Computed properties of In2Sc3P5 (C2/m)

In2Sc3P5 was built from Y2Sc3N5 (C2/m; itself made from ScN by substitution) by replacing Y by In, then replacing N by P.

Structure relaxed by r2SCAN in our DFT code. Also run on that structure: the hybrid HSE06 (our DFT code). Relaxed separately: PBEsol (our DFT code) and the machine-learned potential PET-OMAD-S.

Computing times, on virtual CPUs of a shared AMD EPYC server
Method | k-points | One run
r2SCAN (our DFT code) | 10×10×10 | 2.8 min on 2 CPUs
r2SCAN (VASP) | 10×10×10 | not given
PBEsol (our DFT code) | 10×10×10 | 94 s on 2 CPUs
r2SCAN+D3(BJ) (our DFT code) | 10×10×10 | 86 s on 2 CPUs
HSE12s (our DFT code) | 10×10×10 | 1.8 min on 16 CPUs
HSE06 (our DFT code) | 10×10×10 | 86 s on 16 CPUs
PET-OMAD-S | n/a | under 1 s on 1 CPU
One run is the wall time to compute the 10-atom cell from scratch, at fixed geometry with those k-points, plus any analysis of its bands, orbitals and charges, which differs between methods.

The formation energy's elemental references include orthorhombic P. HSE06 tends to make a metal's bands too wide and its moments too large, so a GGA is often nearer to measurement. The density of states is a broadened average over interpolated bands, and can be 20% or more from the value at the Fermi level itself.

Formation energy (eV/atom): r2SCAN gives −0.973, PBEsol gives −0.834, PET-OMAD-S gives −0.841
Volume per atom (Å³): r2SCAN gives 19.78, PBEsol gives 19.23, PET-OMAD-S gives 19.28
Bulk modulus (GPa): PET-OMAD-S gives 91
Density of states within 0.4 eV of E_F (states/eV per atom): r2SCAN gives 0.17, HSE06 gives 0.11, PBEsol gives 0.25

It has no band gap in r2SCAN, and the states at the Fermi level are mainly P p and Sc d. It has none in HSE12s or HSE06 either.

At 0 K, PET-OMAD-S finds no imaginary vibration in a supercell of 40 atoms.

The crystal is monoclinic, C2/m (No. 12), with a = 12.603 Å, b = 3.806 Å, c = 9.366 Å, β = 118.3°. Its sites are P 4i (0.3970, 0, 0.594), 4i (0.1989, 0, 0.794), 2a (0, 0, 0); Sc 4i (0.1992, 0, 0.304), 2c (0, 0, 1/2); In 4i (0.3990, 0, 0.103).